Relaxed structures: CsRbCl2

In CsRbCl2, one Cl atom in 16 (next to 4 Cs and 2 Rb) was replaced by Se or I. All runs used one cell of 32 atoms, in which the atoms and the lattice relaxed.

CsRbCl2 (P4/mmm), relaxed in MS2 (GPAW):
{"group": "P4/mmm", "cell": {"a": 4.829, "c": 6.829}, "sites": [["Cl", "1b", 0, 0, 0.5], ["Cl", "1c", 0.5, 0.5, 0], ["Cs", "1a", 0, 0, 0], ["Rb", "1d", 0.5, 0.5, 0.5]]}

Se substituting for Cl (next to 4 Cs and 2 Rb) in CsRbCl2 (P4/mmm), 1 in 16, spin-polarized, relaxed in PBEsol (GPAW):
{"group": "I4/mmm", "cell": {"a": 13.492, "c": 13.513}, "sites": [["Cl", "2b", 0, 0, 0.5], ["Cl", "4c", 0, 0.5, 0], ["Cl", "8h", 0.2499, 0.2499, 0.5], ["Cl", "16n", 0, 0.2516, 0.2506], ["Cs", "8i", 0, 0.2547, 0], ["Cs", "8j", 0, 0.2499, 0.5], ["Rb", "4d", 0, 0.5, 0.25], ["Rb", "4e", 0, 0, 0.2562], ["Rb", "8f", 0.25, 0.25, 0.25], ["Se", "2a", 0, 0, 0]]}

I substituting for Cl (next to 4 Cs and 2 Rb) in CsRbCl2 (P4/mmm), 1 in 16, relaxed in PBEsol (GPAW):
{"group": "I4/mmm", "cell": {"a": 13.607, "c": 13.531}, "sites": [["Cl", "2b", 0, 0, 0.5], ["Cl", "4c", 0, 0.5, 0], ["Cl", "8h", 0.2492, 0.2492, 0.5], ["Cl", "16n", 0, 0.2517, 0.251], ["Cs", "8i", 0, 0.2616, 0], ["Cs", "8j", 0, 0.2501, 0.5], ["I", "2a", 0, 0, 0], ["Rb", "4d", 0, 0.5, 0.25], ["Rb", "4e", 0, 0, 0.2611], ["Rb", "8f", 0.25, 0.25, 0.25]]}

I substituting for Cl (next to 4 Cs and 2 Rb) in CsRbCl2 (P4/mmm), 1 in 16, relaxed in MS2 (GPAW):
{"group": "I4/mmm", "cell": {"a": 13.805, "c": 13.728}, "sites": [["Cl", "2b", 0, 0, 0.5], ["Cl", "4c", 0, 0.5, 0], ["Cl", "8h", 0.2491, 0.2491, 0.5], ["Cl", "16n", 0, 0.2519, 0.2512], ["Cs", "8i", 0, 0.2618, 0], ["Cs", "8j", 0, 0.2501, 0.5], ["I", "2a", 0, 0, 0], ["Rb", "4d", 0, 0.5, 0.25], ["Rb", "4e", 0, 0, 0.2613], ["Rb", "8f", 0.25, 0.25, 0.25]]}
